Relaxed structures: Sc2TiNbGe2

In Sc2TiNbGe2, one Sc atom in 8 was replaced by Y or Ta. All runs used one cell of 24 atoms, in which the atoms and the lattice relaxed.

Sc2TiNbGe2 (P-4m2), relaxed in r2SCAN+SOC:
{"group": "P-4m2", "cell": {"a": 3.908, "c": 7.355}, "sites": [["Ge", "2g", 0, 0.5, 0.735], ["Nb", "1b", 0.5, 0.5, 0], ["Sc", "2g", 0, 0.5, 0.346], ["Ti", "1a", 0, 0, 0]]}

Y substituting for Sc in Sc2TiNbGe2 (P-4m2), 1 in 8, relaxed in r2SCAN:
24
Lattice="0 7.845 0 -7.8591 0 0 3.9295 3.9225 7.4057" pbc="T T T"
Ti -3.93 3.926 0.003
Ti -3.93 7.842 0.003
Ge -5.865 3.948 1.941
Ge -1.994 3.948 1.941
Ge -5.865 7.819 1.941
Ge -1.994 7.819 1.941
Sc -3.93 1.961 2.548
Sc 0 5.884 2.549
Y 0 1.961 2.623
Sc -3.93 5.884 2.56
Sc -1.972 3.928 4.858
Sc 1.972 3.928 4.858
Sc -1.972 7.84 4.858
Sc 1.972 7.84 4.858
Ge -3.93 5.884 5.446
Ge 0 5.884 5.439
Ge -3.93 9.806 5.437
Ge 0 9.806 5.512
Ti -3.93 3.917 7.387
Nb -1.956 5.884 7.389
Nb 1.956 5.884 7.389
Ti -3.93 7.85 7.387
Nb -1.971 9.806 7.404
Nb 1.971 9.806 7.404

Y substituting for Sc in Sc2TiNbGe2 (P-4m2), 1 in 8, relaxed in PBEsol:
24
Lattice="0 7.7382 0 -7.7765 0 0 3.8882 3.8691 7.368" pbc="T T T"
Ti -3.888 3.872 0.003
Ti -3.888 7.736 0.003
Ge -5.803 3.895 1.931
Ge -1.974 3.895 1.931
Ge -5.803 7.712 1.931
Ge -1.974 7.712 1.931
Sc -3.888 1.935 2.551
Y 0 1.935 2.618
Sc -3.888 5.804 2.567
Sc 0 5.804 2.552
Sc -1.95 3.874 4.817
Sc 1.95 3.874 4.817
Sc -1.95 7.733 4.817
Sc 1.95 7.733 4.817
Ge -3.888 5.804 5.423
Ge 0 5.804 5.413
Ge -3.888 9.673 5.411
Ge 0 9.673 5.481
Ti -3.888 3.864 7.355
Nb -1.936 5.804 7.352
Nb 1.936 5.804 7.352
Ti -3.888 7.743 7.355
Nb -1.95 9.673 7.363
Nb 1.95 9.673 7.363

Y substituting for Sc in Sc2TiNbGe2 (P-4m2), 1 in 8, relaxed in r2SCAN+SOC:
24
Lattice="0 7.8416 0 -7.861 0 0 3.9305 3.9208 7.4091" pbc="T T T"
Ti -3.931 3.924 0.003
Ti -3.931 7.839 0.003
Ge -5.867 3.946 1.941
Ge -1.994 3.946 1.941
Ge -5.867 7.816 1.941
Ge -1.994 7.816 1.941
Sc -3.931 1.96 2.549
Y 0 1.96 2.625
Sc -3.931 5.881 2.561
Sc 0 5.881 2.551
Sc -1.972 3.926 4.86
Sc 1.972 3.926 4.86
Sc -1.972 7.836 4.86
Sc 1.972 7.836 4.86
Ge -3.931 5.881 5.449
Ge 0 5.881 5.443
Ge -3.931 9.802 5.44
Ge 0 9.802 5.515
Ti -3.931 3.915 7.391
Nb -1.957 5.881 7.392
Nb 1.957 5.881 7.392
Ti -3.931 7.848 7.391
Nb -1.97 9.802 7.407
Nb 1.97 9.802 7.407

Ta substituting for Sc in Sc2TiNbGe2 (P-4m2), 1 in 8, relaxed in r2SCAN:
24
Lattice="0 7.7997 0 -7.6879 0 0 3.844 3.8999 7.3408" pbc="T T T"
Ti -3.844 0.022 0.001
Nb -5.792 1.95 0.022
Nb -1.896 1.95 0.022
Ti -3.844 3.878 0.001
Ti 0 3.898 0.005
Nb -5.759 5.85 0.014
Nb -1.929 5.85 0.014
Ti 0 7.801 0.005
Ge -5.79 3.878 1.967
Ge -1.898 3.878 1.967
Ge -5.79 7.822 1.967
Ge -1.898 7.822 1.967
Ta 0 1.95 2.5
Sc -3.844 1.95 2.575
Sc -3.844 5.85 2.562
Sc 0 5.85 2.562
Sc -1.885 3.859 4.754
Sc 1.885 3.859 4.754
Sc -1.885 7.841 4.754
Sc 1.885 7.841 4.754
Ge 0 9.75 5.347
Ge -3.844 5.85 5.38
Ge 0 5.85 5.409
Ge -3.844 9.75 5.422

Ta substituting for Sc in Sc2TiNbGe2 (P-4m2), 1 in 8, relaxed in PBEsol:
24
Lattice="0 7.787 0 -7.5153 0 0 3.7577 3.8935 7.3118" pbc="T T T"
Nb -5.66 1.947 0.033
Nb -1.855 1.947 0.033
Nb -5.625 5.84 0.032
Nb -1.89 5.84 0.032
Ge -5.66 3.868 1.957
Ge -1.855 3.868 1.957
Ge -5.66 7.812 1.957
Ge -1.855 7.812 1.957
Ta 0 1.947 2.516
Sc -3.758 1.947 2.58
Sc -3.758 5.84 2.56
Sc 0 5.84 2.563
Sc -1.848 3.858 4.721
Sc 1.848 3.858 4.721
Sc -1.848 7.822 4.721
Sc 1.848 7.822 4.721
Ge 0 9.734 5.326
Ge -3.758 5.84 5.361
Ge 0 5.84 5.385
Ge -3.758 9.734 5.405
Ti -3.758 3.893 7.306
Ti 0 3.915 7.296
Ti -3.758 7.788 7.306
Ti 0 7.765 7.296

Ta substituting for Sc in Sc2TiNbGe2 (P-4m2), 1 in 8, relaxed in r2SCAN+SOC:
24
Lattice="0 7.8115 0 -7.6766 0 0 3.8383 3.9057 7.3409" pbc="T T T"
Nb -5.787 1.953 0.029
Nb -1.89 1.953 0.029
Ti 0 3.909 0.002
Nb -5.749 5.859 0.014
Nb -1.927 5.859 0.014
Ti 0 7.809 0.002
Ge -5.78 3.886 1.968
Ge -1.897 3.886 1.968
Ge -5.78 7.831 1.968
Ge -1.897 7.831 1.968
Ta 0 1.953 2.492
Sc -3.838 1.953 2.574
Sc -3.838 5.859 2.564
Sc 0 5.859 2.564
Sc -1.885 3.867 4.754
Sc 1.885 3.867 4.754
Sc -1.885 7.85 4.754
Sc 1.885 7.85 4.754
Ge 0 9.764 5.342
Ge -3.838 5.859 5.383
Ge 0 5.859 5.413
Ge -3.838 9.764 5.42
Ti 0 3.924 7.339
Ti 0 7.793 7.339
